Nb3WMo4 (Cm)

The starting structure is that of Mo (Im-3m), with 1/8 of the Mo replaced by W and 3/8 of the Mo replaced by Nb in one ordered arrangement.

PBEsol: plane-wave DFT (VASP), gave the structure
PET-MAD-S 1.6: machine-learned potential, relaxed for itself

Computing times, on virtual CPUs of a shared server
Method | k-points | One run
PBEsol (VASP) | 8×8×7 | 3 min on 4 CPUs
r2SCAN (VASP) | 8×8×7 | 5.6 min on 6 CPUs
PET-MAD-S 1.6 | n/a | under 1 s on 1 CPU
One run is the wall time to compute the 8-atom cell from scratch, at fixed geometry with those k-points, plus any analysis of its bands, orbitals and charges, which differs between methods.

The density of states is a broadened average over interpolated bands, and can be 20% or more from the value at the Fermi level itself.

The crystal is monoclinic (Cm). Its primitive cell in JSON:
{"lattice_angstrom": [[2.7569, -4.497, -0.0022], [2.7569, 4.497, -0.0022], [-0.9232, 0.0, 5.1888]], "species": ["Nb", "Nb", "Nb", "Mo", "Mo", "Mo", "Mo", "W"], "fractional": [[0.2494, 0.7514, 0.5012], [0.7514, 0.2494, 0.5012], [0.6264, 0.6264, 0.2463], [0.4977, 0.0016, 0.9985], [0.0016, 0.4977, 0.9985], [0.1253, 0.1253, 0.249], [0.3742, 0.3742, 0.7501], [0.8741, 0.8741, 0.7553]]}

Property | Method and value
Formation energy (eV/atom) | PBEsol gives −0.087, PET-MAD-S 1.6 gives −0.047
Volume per atom (Å³) | PBEsol gives 16.08, PET-MAD-S 1.6 gives 16.57
Bulk modulus (GPa) | PET-MAD-S 1.6 gives 163
Density of states at E_F (states/eV per atom) | PBEsol gives 0.53

It has no band gap in PBEsol, and the states at the Fermi level are mainly Mo d and Nb d.

At 0 K, PET-MAD-S 1.6 finds no imaginary vibration in a supercell of 64 atoms.